Relaxed structures: Ga3AlB3N7

Hydrostatic pressure was applied to Ga3AlB3N7. The atoms and the lattice relaxed at each pressure.

Ga3AlB3N7 (R3m), relaxed in PBEsol (VASP):
{"group": "R3m", "cell": {"a": 2.917, "c": 50.485}, "sites": [["Al", "3a", 0, 0, 0.2886], ["B", "3a", 0, 0, 0.4269], ["B", "3a", 0, 0, 0.8542], ["B", "3a", 0, 0, 0.9996], ["Ga", "3a", 0, 0, 0.1419], ["Ga", "3a", 0, 0, 0.5692], ["Ga", "3a", 0, 0, 0.7147], ["N", "3a", 0, 0, 0.1038], ["N", "3a", 0, 0, 0.2521], ["N", "3a", 0, 0, 0.3972], ["N", "3a", 0, 0, 0.531], ["N", "3a", 0, 0, 0.6766], ["N", "3a", 0, 0, 0.8245], ["N", "3a", 0, 0, 0.9696]]}

Ga3AlB3N7 (R3m), at 4 GPa, relaxed in r2SCAN (VASP):
{"group": "R3m", "cell": {"a": 2.91, "c": 50.281}, "sites": [["Al", "3a", 0, 0, 0.2887], ["B", "3a", 0, 0, 0.4269], ["B", "3a", 0, 0, 0.8542], ["B", "3a", 0, 0, 0.9994], ["Ga", "3a", 0, 0, 0.142], ["Ga", "3a", 0, 0, 0.5693], ["Ga", "3a", 0, 0, 0.7146], ["N", "3a", 0, 0, 0.1038], ["N", "3a", 0, 0, 0.2523], ["N", "3a", 0, 0, 0.3972], ["N", "3a", 0, 0, 0.5312], ["N", "3a", 0, 0, 0.6765], ["N", "3a", 0, 0, 0.8245], ["N", "3a", 0, 0, 0.9694]]}

Ga3AlB3N7 (R3m), at 4 GPa, relaxed in PBEsol (VASP):
{"group": "R3m", "cell": {"a": 2.899, "c": 50.284}, "sites": [["Al", "3a", 0, 0, 0.7114], ["B", "3a", 0, 0, 0.0004], ["B", "3a", 0, 0, 0.1457], ["B", "3a", 0, 0, 0.573], ["Ga", "3a", 0, 0, 0.2854], ["Ga", "3a", 0, 0, 0.4308], ["Ga", "3a", 0, 0, 0.8581], ["N", "3a", 0, 0, 0.0304], ["N", "3a", 0, 0, 0.1755], ["N", "3a", 0, 0, 0.3235], ["N", "3a", 0, 0, 0.469], ["N", "3a", 0, 0, 0.6027], ["N", "3a", 0, 0, 0.7478], ["N", "3a", 0, 0, 0.8962]]}

Ga3AlB3N7 (R3m), at 8 GPa, relaxed in r2SCAN (VASP):
{"group": "R3m", "cell": {"a": 2.893, "c": 50.098}, "sites": [["Al", "3a", 0, 0, 0.7114], ["B", "3a", 0, 0, 0.0006], ["B", "3a", 0, 0, 0.1457], ["B", "3a", 0, 0, 0.5731], ["Ga", "3a", 0, 0, 0.2854], ["Ga", "3a", 0, 0, 0.4307], ["Ga", "3a", 0, 0, 0.8581], ["N", "3a", 0, 0, 0.0306], ["N", "3a", 0, 0, 0.1754], ["N", "3a", 0, 0, 0.3235], ["N", "3a", 0, 0, 0.4688], ["N", "3a", 0, 0, 0.6028], ["N", "3a", 0, 0, 0.7476], ["N", "3a", 0, 0, 0.8962]]}

Ga3AlB3N7 (R3m), at 8 GPa, relaxed in PBEsol (VASP):
{"group": "R3m", "cell": {"a": 2.882, "c": 50.097}, "sites": [["Al", "3a", 0, 0, 0.2886], ["B", "3a", 0, 0, 0.427], ["B", "3a", 0, 0, 0.8543], ["B", "3a", 0, 0, 0.9997], ["Ga", "3a", 0, 0, 0.1418], ["Ga", "3a", 0, 0, 0.5691], ["Ga", "3a", 0, 0, 0.7146], ["N", "3a", 0, 0, 0.1038], ["N", "3a", 0, 0, 0.2522], ["N", "3a", 0, 0, 0.3973], ["N", "3a", 0, 0, 0.531], ["N", "3a", 0, 0, 0.6765], ["N", "3a", 0, 0, 0.8245], ["N", "3a", 0, 0, 0.9697]]}

Ga3AlB3N7 (R3m), at 12 GPa, relaxed in r2SCAN (VASP):
{"group": "R3m", "cell": {"a": 2.877, "c": 49.927}, "sites": [["Al", "3a", 0, 0, 0.7114], ["B", "3a", 0, 0, 0.0006], ["B", "3a", 0, 0, 0.1457], ["B", "3a", 0, 0, 0.573], ["Ga", "3a", 0, 0, 0.2855], ["Ga", "3a", 0, 0, 0.4308], ["Ga", "3a", 0, 0, 0.8581], ["N", "3a", 0, 0, 0.0305], ["N", "3a", 0, 0, 0.1754], ["N", "3a", 0, 0, 0.3235], ["N", "3a", 0, 0, 0.4689], ["N", "3a", 0, 0, 0.6028], ["N", "3a", 0, 0, 0.7476], ["N", "3a", 0, 0, 0.8962]]}

Ga3AlB3N7 (R3m), at 12 GPa, relaxed in PBEsol (VASP):
{"group": "R3m", "cell": {"a": 2.866, "c": 49.923}, "sites": [["Al", "3a", 0, 0, 0.2885], ["B", "3a", 0, 0, 0.4271], ["B", "3a", 0, 0, 0.8543], ["B", "3a", 0, 0, 0.9997], ["Ga", "3a", 0, 0, 0.1418], ["Ga", "3a", 0, 0, 0.569], ["Ga", "3a", 0, 0, 0.7145], ["N", "3a", 0, 0, 0.1037], ["N", "3a", 0, 0, 0.2522], ["N", "3a", 0, 0, 0.3973], ["N", "3a", 0, 0, 0.531], ["N", "3a", 0, 0, 0.6765], ["N", "3a", 0, 0, 0.8246], ["N", "3a", 0, 0, 0.9697]]}
